Relaxed structures: MgCl2

In MgCl2, every Cl atom was replaced by Br or I. Each began in the structure of MgCl2, and the atoms and the lattice relaxed within its symmetry.

MgCl2 (R-3m), relaxed in r2SCAN+D3(BJ) (VASP):
{"group": "R-3m", "cell": {"a": 3.609, "c": 17.416}, "sites": [["Cl", "6c", 0, 0, 0.255], ["Mg", "3a", 0, 0, 0]]}

MgCl2 (R-3m), relaxed in LDA (GPAW):
{"group": "R-3m", "cell": {"a": 3.562, "c": 16.96}, "sites": [["Cl", "6c", 0, 0, 0.2531], ["Mg", "3a", 0, 0, 0]]}

MgCl2 (R-3m), relaxed in r2SCAN+rVV10 (VASP):
{"group": "R-3m", "cell": {"a": 3.614, "c": 17.475}, "sites": [["Cl", "6c", 0, 0, 0.2551], ["Mg", "3a", 0, 0, 0]]}

MgBr2 (R-3m), relaxed in r2SCAN+D3(BJ) (VASP):
{"group": "R-3m", "cell": {"a": 3.819, "c": 18.824}, "sites": [["Br", "6c", 0, 0, 0.2539], ["Mg", "3a", 0, 0, 0]]}

MgBr2 (R-3m), relaxed in rev-vdW-DF2 (VASP):
{"group": "R-3m", "cell": {"a": 3.836, "c": 18.782}, "sites": [["Br", "6c", 0, 0, 0.253], ["Mg", "3a", 0, 0, 0]]}

MgBr2 (R-3m), relaxed in LDA (GPAW):
{"group": "R-3m", "cell": {"a": 3.763, "c": 18.358}, "sites": [["Br", "6c", 0, 0, 0.252], ["Mg", "3a", 0, 0, 0]]}

MgBr2 (R-3m), relaxed in r2SCAN+rVV10 (VASP):
{"group": "R-3m", "cell": {"a": 3.822, "c": 18.811}, "sites": [["Br", "6c", 0, 0, 0.2537], ["Mg", "3a", 0, 0, 0]]}

MgI2 (R-3m), relaxed in r2SCAN+D3(BJ) (VASP):
{"group": "R-3m", "cell": {"a": 4.149, "c": 20.758}, "sites": [["I", "6c", 0, 0, 0.2531], ["Mg", "3a", 0, 0, 0]]}

MgI2 (R-3m), relaxed in rev-vdW-DF2 (VASP):
{"group": "R-3m", "cell": {"a": 4.156, "c": 20.614}, "sites": [["I", "6c", 0, 0, 0.2519], ["Mg", "3a", 0, 0, 0]]}

MgI2 (R-3m), relaxed in LDA (GPAW):
{"group": "R-3m", "cell": {"a": 4.078, "c": 20.135}, "sites": [["I", "6c", 0, 0, 0.251], ["Mg", "3a", 0, 0, 0]]}

MgBr2 (R-3m), held on the lattice of MgCl2, relaxed in r2SCAN+D3(BJ) (VASP):
{"group": "R-3m", "cell": {"a": 3.609, "c": 17.417}, "sites": [["Br", "6c", 0, 0, 0.2466], ["Mg", "3a", 0, 0, 0]]}

MgBr2 (R-3m), held on the lattice of MgCl2, relaxed in rev-vdW-DF2 (VASP):
{"group": "R-3m", "cell": {"a": 3.633, "c": 17.483}, "sites": [["Br", "6c", 0, 0, 0.2461], ["Mg", "3a", 0, 0, 0]]}

MgBr2 (R-3m), held on the lattice of MgCl2, relaxed in LDA (GPAW):
{"group": "R-3m", "cell": {"a": 3.562, "c": 16.962}, "sites": [["Br", "6c", 0, 0, 0.2447], ["Mg", "3a", 0, 0, 0]]}
